Relaxed structures: PtZn8

In PtZn8, a fraction x of the Zn atoms was replaced by Ag. Every composition used one cell of 9 atoms with 8 of these sites, and the atoms and the lattice relaxed.

PtZn8 (I4/mmm), relaxed in HISS:
{"group": "I4/mmm", "cell": {"a": 8.23, "c": 3.798}, "sites": [["Pt", "2a", 0, 0, 0], ["Zn", "8h", 0.1654, 0.1654, 0.5], ["Zn", "8i", 0, 0.3332, 0]]}

PtZn7Ag (Fmm2), relaxed in PBEsol:
{"group": "Fmm2", "cell": {"a": 3.839, "b": 11.524, "c": 11.521}, "sites": [["Ag", "4a", 0, 0, 0.3252], ["Pt", "4a", 0, 0, 0.011], ["Zn", "4a", 0, 0, 0.6645], ["Zn", "8c", 0, 0.1646, 0.4984], ["Zn", "8c", 0, 0.1682, 0.8368], ["Zn", "8c", 0, 0.1726, 0.1644]]}

PtZn7Ag (Fmm2), relaxed in HSE06:
{"group": "Fmm2", "cell": {"a": 3.91, "b": 11.696, "c": 11.738}, "sites": [["Ag", "4a", 0, 0, 0.6744], ["Pt", "4a", 0, 0, 0.988], ["Zn", "4a", 0, 0, 0.3366], ["Zn", "8c", 0, 0.1623, 0.5018], ["Zn", "8c", 0, 0.1673, 0.1623], ["Zn", "8c", 0, 0.1718, 0.8365]]}

PtZn7Ag (Fmm2), relaxed in HISS:
{"group": "Fmm2", "cell": {"a": 3.893, "b": 11.646, "c": 11.681}, "sites": [["Ag", "4a", 0, 0, 0.6743], ["Pt", "4a", 0, 0, 0.988], ["Zn", "4a", 0, 0, 0.3367], ["Zn", "8c", 0, 0.1628, 0.5016], ["Zn", "8c", 0, 0.1678, 0.1625], ["Zn", "8c", 0, 0.1718, 0.8364]]}

PtZn4Ag4 (Cm), relaxed in PBEsol (doubtful: the cells may differ in a second way, such as a distortion that only some of them made, so their differences needn't come from the stated change):
{"group": "Cm", "cell": {"a": 10.185, "b": 4.215, "c": 8.124, "beta": 128.25}, "sites": [["Ag", "2a", 0.004, 0, 0.6399], ["Ag", "2a", 0.1632, 0.5, 0.3379], ["Ag", "2a", 0.3194, 0, 0.6575], ["Ag", "2a", 0.3238, 0, 0.0114], ["Pt", "2a", 0.0216, 0, 0.0119], ["Zn", "2a", 0.1447, 0.5, 0.9861], ["Zn", "2a", 0.1957, 0.5, 0.7055], ["Zn", "2a", 0.3446, 0, 0.351], ["Zn", "2a", 0.4831, 0.5, 0.2987]]}

PtZn4Ag4 (Cm), relaxed in HSE06 (doubtful: the cells may differ in a second way, such as a distortion that only some of them made, so their differences needn't come from the stated change):
{"group": "Cm", "cell": {"a": 10.355, "b": 4.294, "c": 8.261, "beta": 128.3}, "sites": [["Ag", "2a", 0.0037, 0, 0.6399], ["Ag", "2a", 0.1627, 0.5, 0.3386], ["Ag", "2a", 0.3201, 0, 0.6573], ["Ag", "2a", 0.3239, 0, 0.0097], ["Pt", "2a", 0.0226, 0, 0.0128], ["Zn", "2a", 0.1419, 0.5, 0.9882], ["Zn", "2a", 0.1996, 0.5, 0.7095], ["Zn", "2a", 0.3406, 0, 0.3466], ["Zn", "2a", 0.485, 0.5, 0.2976]]}

PtZn4Ag4 (Cm), relaxed in HISS (doubtful: the cells may differ in a second way, such as a distortion that only some of them made, so their differences needn't come from the stated change):
{"group": "Cm", "cell": {"a": 10.319, "b": 4.284, "c": 8.245, "beta": 128.26}, "sites": [["Ag", "2a", 0.0036, 0, 0.6399], ["Ag", "2a", 0.1624, 0.5, 0.3385], ["Ag", "2a", 0.3213, 0, 0.6586], ["Ag", "2a", 0.3236, 0, 0.0092], ["Pt", "2a", 0.0219, 0, 0.0119], ["Zn", "2a", 0.1432, 0.5, 0.9901], ["Zn", "2a", 0.1985, 0.5, 0.7085], ["Zn", "2a", 0.3403, 0, 0.3456], ["Zn", "2a", 0.4852, 0.5, 0.2977]]}

PtZnAg7 (Imm2), relaxed in PBEsol:
{"group": "Imm2", "cell": {"a": 4.027, "b": 8.505, "c": 8.454}, "sites": [["Ag", "2a", 0, 0, 0.3344], ["Ag", "4d", 0, 0.3332, 0.6638], ["Ag", "4d", 0, 0.3349, 0.3309], ["Ag", "4d", 0, 0.3353, 0.0022], ["Pt", "2a", 0, 0, 0.9933], ["Zn", "2a", 0, 0, 0.6783]]}

PtZnAg7 (Imm2), relaxed in HSE06:
{"group": "Imm2", "cell": {"a": 4.116, "b": 8.649, "c": 8.578}, "sites": [["Ag", "2a", 0, 0, 0.3335], ["Ag", "4d", 0, 0.3345, 0.6626], ["Ag", "4d", 0, 0.3346, 0.002], ["Ag", "4d", 0, 0.335, 0.3314], ["Pt", "2a", 0, 0, 0.9917], ["Zn", "2a", 0, 0, 0.6827]]}

PtZnAg7 (Imm2), relaxed in HISS:
{"group": "Imm2", "cell": {"a": 4.123, "b": 8.642, "c": 8.563}, "sites": [["Ag", "2a", 0, 0, 0.3336], ["Ag", "4d", 0, 0.3345, 0.0019], ["Ag", "4d", 0, 0.3345, 0.6625], ["Ag", "4d", 0, 0.3351, 0.3314], ["Pt", "2a", 0, 0, 0.9912], ["Zn", "2a", 0, 0, 0.6837]]}

PtAg8 (I4/mmm), relaxed in PBEsol:
{"group": "I4/mmm", "cell": {"a": 8.531, "c": 4.055}, "sites": [["Ag", "8h", 0.1653, 0.1653, 0.5], ["Ag", "8i", 0, 0.3318, 0], ["Pt", "2a", 0, 0, 0]]}

PtAg8 (I4/mmm), relaxed in HSE06:
{"group": "I4/mmm", "cell": {"a": 8.692, "c": 4.124}, "sites": [["Ag", "8h", 0.1645, 0.1645, 0.5], ["Ag", "8i", 0, 0.3307, 0], ["Pt", "2a", 0, 0, 0]]}

PtAg8 (I4/mmm), relaxed in HISS:
{"group": "I4/mmm", "cell": {"a": 8.694, "c": 4.124}, "sites": [["Ag", "8h", 0.1644, 0.1644, 0.5], ["Ag", "8i", 0, 0.3306, 0], ["Pt", "2a", 0, 0, 0]]}
